Relaxed structures: RbO4I

Films of RbO4I were cut with (001) or (100) faces. Each has the bulk's composition, and bare surfaces. The in-plane lattice was held at the bulk's, and all atoms relaxed.

RbO4I (I41/a), relaxed in HSE06 (VASP):
{"group": "I4_1/a", "origin": 2, "cell": {"a": 6.003, "c": 13.135}, "sites": [["I", "4a", 0, 0.25, 0.125], ["O", "16f", 0.1209, 0.4597, 0.2006], ["Rb", "4b", 0, 0.25, 0.625]]}

RbO4I (I41/a), relaxed in PBEsol (GPAW):
{"group": "I4_1/a", "origin": 2, "cell": {"a": 5.972, "c": 12.922}, "sites": [["I", "4a", 0, 0.25, 0.125], ["O", "16f", 0.1318, 0.4651, 0.2042], ["Rb", "4b", 0, 0.25, 0.625]]}

RbO4I (I41/a), relaxed in r2SCAN (VASP):
{"group": "I4_1/a", "origin": 2, "cell": {"a": 5.949, "c": 12.844}, "sites": [["I", "4a", 0, 0.25, 0.125], ["O", "16f", 0.1274, 0.461, 0.203], ["Rb", "4b", 0, 0.25, 0.625]]}

The (001) surface of RbO4I (I41/a), 12.9 Å film, relaxed in HSE06 (VASP):
24
Lattice="6.0036 0 0 0 6.0036 0 0 0 24.7399" pbc="T T F"
O 4.792 0.792 6.491
O 1.212 5.211 6.491
Rb 3.002 3.002 7.416
I 0 0 7.486
O 0.785 1.239 8.469
O 5.219 4.764 8.469
O 3.726 1.269 9.718
O 2.278 4.735 9.718
I 3.002 0 10.701
Rb 0 3.002 10.745
O 1.741 0.718 11.698
O 4.262 5.286 11.698
O 4.262 2.284 13.042
O 1.741 3.719 13.042
Rb 0 0 13.995
I 3.002 3.002 14.039
O 2.278 1.733 15.022
O 3.726 4.271 15.022
O 5.219 1.762 16.271
O 0.785 4.241 16.271
Rb 3.002 0 17.324
I 0 3.002 17.254
O 1.212 2.21 18.249
O 4.792 3.794 18.249

The (001) surface of RbO4I (I41/a), 12.9 Å film, relaxed in PBEsol (GPAW):
24
Lattice="5.9719 0 0 0 5.9719 0 0 0 24.7399" pbc="T T F"
O 4.742 0.841 6.541
O 1.23 5.13 6.541
Rb 2.986 2.986 7.472
I 0 0 7.579
O 0.845 1.271 8.586
O 5.127 4.701 8.586
O 3.771 1.297 9.704
O 2.201 4.674 9.704
I 2.986 0 10.716
Rb 0 2.986 10.775
O 1.701 0.774 11.748
O 4.271 5.197 11.748
O 4.271 2.212 12.992
O 1.701 3.76 12.992
Rb 0 0 13.964
I 2.986 2.986 14.024
O 2.201 1.689 15.036
O 3.771 4.283 15.036
O 5.127 1.715 16.153
O 0.845 4.257 16.153
I 0 2.986 17.161
Rb 2.986 0 17.268
O 1.23 2.144 18.199
O 4.742 3.827 18.199

The (001) surface of RbO4I (I41/a), 12.9 Å film, relaxed in r2SCAN (VASP):
24
Lattice="5.949 0 0 0 5.949 0 0 0 24.7399" pbc="T T F"
O 4.737 0.803 6.588
O 1.212 5.146 6.588
Rb 2.975 2.975 7.472
I 0 0 7.6
O 0.806 1.247 8.585
O 5.143 4.702 8.585
O 3.727 1.269 9.732
O 2.222 4.68 9.732
I 2.975 0 10.724
Rb 0 2.975 10.786
O 1.717 0.743 11.733
O 4.232 5.206 11.733
O 4.232 2.232 13.007
O 1.717 3.717 13.007
Rb 0 0 13.954
I 2.975 2.975 14.016
O 2.222 1.706 15.008
O 3.727 4.243 15.008
O 5.143 1.728 16.154
O 0.806 4.221 16.154
I 0 2.975 17.14
Rb 2.975 0 17.267
O 1.212 2.172 18.152
O 4.737 3.778 18.152

The (100) surface of RbO4I (I41/a), 9.0 Å film, relaxed in HSE06 (VASP):
36
Lattice="6.0036 0 0 0 13.1357 0 0 0 21.5408" pbc="T T F"
O 2.315 1.024 6.479
O 5.317 2.26 6.479
O 1.105 4.475 7.027
O 4.106 11.945 7.027
I 3.011 0.006 7.713
I 0.009 3.278 7.713
Rb 3.016 6.259 7.961
Rb 0.014 10.16 7.961
O 4.738 4.205 8.522
O 1.736 12.215 8.522
O 3.845 0.913 8.978
O 0.843 2.371 8.978
O 5.398 7.598 9.447
O 2.396 8.821 9.447
O 1.335 5.627 10.177
O 4.337 10.792 10.177
Rb 0 0.16 10.77
Rb 3.002 3.124 10.77
I 0 6.6 10.77
I 3.002 9.819 10.77
O 4.668 5.627 11.364
O 1.667 10.792 11.364
O 0.606 7.598 12.093
O 3.608 8.821 12.093
O 2.159 0.913 12.563
O 5.161 2.371 12.563
O 1.266 4.205 13.019
O 4.267 12.215 13.019
Rb 2.988 6.259 13.58
Rb 5.99 10.16 13.58
I 2.992 0.006 13.827
I 5.994 3.278 13.827
O 4.899 4.475 14.514
O 1.897 11.945 14.514
O 3.689 1.024 15.062
O 0.687 2.26 15.062

The (100) surface of RbO4I (I41/a), 9.0 Å film, relaxed in PBEsol (GPAW):
36
Lattice="5.9719 0 0 0 12.9228 0 0 0 21.5408" pbc="T T F"
O 2.224 1.074 6.485
O 5.21 2.157 6.485
O 1.162 4.394 6.983
O 4.148 11.76 6.983
I 3.015 0.046 7.739
I 0.029 3.185 7.739
Rb 3.019 6.17 7.972
Rb 0.033 9.983 7.972
O 4.739 4.186 8.622
O 1.753 11.967 8.622
O 3.895 0.993 9.031
O 0.909 2.237 9.031
O 5.314 7.508 9.415
O 2.328 8.646 9.415
O 1.379 5.481 10.128
O 4.365 10.672 10.128
Rb 0 0.133 10.77
Rb 2.986 3.098 10.77
I 0 6.474 10.77
I 2.986 9.68 10.77
O 4.593 5.481 11.413
O 1.607 10.672 11.413
O 0.658 7.508 12.126
O 3.644 8.646 12.126
O 2.077 0.993 12.51
O 5.063 2.237 12.51
O 1.233 4.186 12.919
O 4.219 11.967 12.919
Rb 2.953 6.17 13.569
Rb 5.939 9.983 13.569
I 2.957 0.046 13.802
I 5.943 3.185 13.802
O 4.81 4.394 14.558
O 1.824 11.76 14.558
O 3.748 1.074 15.056
O 0.762 2.157 15.056

The (100) surface of RbO4I (I41/a), 9.0 Å film, relaxed in r2SCAN (VASP):
36
Lattice="5.949 0 0 0 12.8464 0 0 0 21.5408" pbc="T T F"
O 2.23 1.092 6.538
O 5.205 2.12 6.538
O 1.138 4.312 7.01
O 4.112 11.746 7.01
I 2.999 0.069 7.75
I 0.024 3.142 7.75
Rb 2.998 6.138 7.948
Rb 0.024 9.92 7.948
O 4.736 4.132 8.581
O 1.762 11.926 8.581
O 3.846 0.976 9.027
O 0.871 2.235 9.027
O 5.305 7.452 9.452
O 2.33 8.606 9.452
O 1.336 5.47 10.136
O 4.311 10.588 10.136
Rb 0 0.11 10.77
Rb 2.975 3.101 10.77
I 0 6.443 10.77
I 2.975 9.615 10.77
O 4.613 5.47 11.405
O 1.638 10.588 11.405
O 0.644 7.452 12.089
O 3.619 8.606 12.089
O 2.103 0.976 12.513
O 5.078 2.235 12.513
O 1.213 4.132 12.96
O 4.187 11.926 12.96
Rb 2.951 6.138 13.593
Rb 5.925 9.92 13.593
I 2.951 0.069 13.791
I 5.925 3.142 13.791
O 4.811 4.312 14.531
O 1.837 11.746 14.531
O 3.719 1.092 15.003
O 0.744 2.12 15.003
